Relaxed structures: RbLi2SbBr6

Films of RbLi2SbBr6 were cut with (10-10) or (11-20) faces. Each has the bulk's composition, and bare surfaces. Indices refer to the conventional cell of the ordered crystal (R-3). The in-plane lattice was held at the bulk's, and all atoms relaxed.

The (10-10) surface of RbLi2SbBr6 (R-3), 7.9 Å film, relaxed in PBEsol:
40
Lattice="24.7043 0 0 0 6.8454 0 0 0 19.0302" pbc="T T F"
Br 12.831 0.752 5.152
Br 10.429 4.147 5.834
Li 11.015 6.418 6.166
Br 21.297 1.242 6.466
Br 5.325 2.641 6.488
Li 12.01 2.49 6.671
Sb 19.763 3.406 6.846
Br 2.677 6.735 6.795
Li 4.137 4.715 7.349
Br 18.226 5.681 7.409
Rb 14.722 6.341 7.451
Rb 8.199 3.388 8.052
Br 21.707 4.554 8.058
Br 13.93 3.089 8.249
Br 10.56 0.875 8.328
Li 20.217 0.014 8.419
Br 2.244 3.349 8.367
Sb 4.051 1.302 8.53
Br 5.982 6.025 8.498
Br 18.814 2.346 8.981
Br 22.36 1.076 10.049
Sb 12.418 2.121 10.5
Br 10.488 4.243 10.532
Li 20.957 3.409 10.612
Br 14.226 0.073 10.663
Br 5.91 2.548 10.702
Br 2.54 0.334 10.781
Rb 8.271 0.035 10.978
Br 19.466 5.714 10.972
Rb 1.748 3.927 11.579
Br 22.948 4.587 11.622
Li 12.333 5.553 11.681
Sb 21.411 0.016 12.184
Br 13.792 3.533 12.235
Li 4.46 0.933 12.359
Br 11.144 0.782 12.543
Br 19.877 2.181 12.564
Li 5.454 3.85 12.864
Br 6.041 6.122 13.196
Br 3.639 2.67 13.878

The (11-20) surface of RbLi2SbBr6 (R-3), 10.3 Å film, relaxed in PBEsol:
30
Lattice="11.4145 0.0002 0 -3.2041 8.5536 0 0 0 22.1971" pbc="T T F"
Br 4.685 1.357 6.465
Br 7.306 4.072 6.649
Br -1.238 6.817 6.655
Sb -1.611 4.374 7.669
Li 0.893 7.896 7.682
Li 6.804 1.683 7.772
Rb 3.999 4.285 7.755
Br 3.438 7.605 8.629
Br 9.362 1.779 8.882
Br 0.86 4.535 9.008
Br 8.774 5.302 9.881
Br -0.058 8.25 10.035
Br 5.853 2.606 10.093
Rb 0 0 11.099
Sb 5.707 0 11.099
Li 8.291 2.799 11.071
Li -0.08 5.754 11.126
Br 2.357 5.947 12.104
Br 8.268 0.304 12.162
Br -0.563 3.251 12.316
Br 7.351 4.019 13.19
Br -1.151 6.774 13.315
Br 4.772 0.949 13.569
Rb 4.212 4.268 14.442
Li 1.406 6.87 14.426
Li 7.318 0.658 14.515
Sb 9.821 4.18 14.528
Br 9.449 1.737 15.542
Br 0.904 4.481 15.548
Br 3.525 7.197 15.732
